Relaxed structures: GaAlN2

In GaAlN2, every Al atom was replaced by Sc or In. Each began in the structure of GaAlN2, and the atoms and the lattice relaxed within its symmetry.

GaAlN2 (P3m1), relaxed in revPBE (GPAW):
{"group": "P3m1", "cell": {"a": 3.21, "c": 5.204}, "sites": [["Al", "1a", 0, 0, 0.4973], ["Ga", "1c", "2/3", "1/3", 0.9997], ["N", "1a", 0, 0, 0.8658], ["N", "1c", "2/3", "1/3", 0.3871]]}

GaAlN2 (P3m1), relaxed in SCAN (VASP):
{"group": "P3m1", "cell": {"a": 3.142, "c": 5.092}, "sites": [["Al", "1a", 0, 0, 0.497], ["Ga", "1c", "2/3", "1/3", 0.999], ["N", "1a", 0, 0, 0.8687], ["N", "1c", "2/3", "1/3", 0.3853]]}

GaInN2 (P3m1), relaxed in revPBE (GPAW):
{"group": "P3m1", "cell": {"a": 3.429, "c": 5.601}, "sites": [["Ga", "1c", "2/3", "1/3", 0.0017], ["In", "1a", 0, 0, 0.4991], ["N", "1a", 0, 0, 0.8929], ["N", "1c", "2/3", "1/3", 0.3563]]}

GaInN2 (P3m1), relaxed in SCAN (VASP):
{"group": "P3m1", "cell": {"a": 3.359, "c": 5.502}, "sites": [["Ga", "1c", "2/3", "1/3", 0.0029], ["In", "1a", 0, 0, 0.5002], ["N", "1a", 0, 0, 0.8949], ["N", "1c", "2/3", "1/3", 0.352]]}

GaScN2 (P3m1), held on the lattice of GaAlN2, relaxed in PBEsol (Quantum ESPRESSO):
{"group": "P3m1", "cell": {"a": 3.148, "c": 5.1}, "sites": [["Ga", "1c", "2/3", "1/3", 0.9976], ["N", "1a", 0, 0, 0.8934], ["N", "1c", "2/3", "1/3", 0.3634], ["Sc", "1a", 0, 0, 0.4956]]}
